Relaxed structures: MnSnO3

In MnSnO3, every Sn atom was replaced by Ti, Ge or Pt. Each began in the structure of MnSnO3, and the atoms and the lattice relaxed within its symmetry.

MnGeO3 (R3), held on the lattice of MnSnO3, spin-polarized, relaxed in PBEsol (VASP):
{"group": "R3", "cell": {"a": 5.368, "c": 14.089}, "sites": [["Ge", "3a", 0, 0, 0.3644], ["Ge", "3a", 0, 0, 0.8643], ["Mn", "3a", 0, 0, 0.1426], ["Mn", "3a", 0, 0, 0.6425], ["O", "9b", 0.0459, 0.3408, 0.4144], ["O", "9b", 0.0459, 0.7052, 0.9143]]}
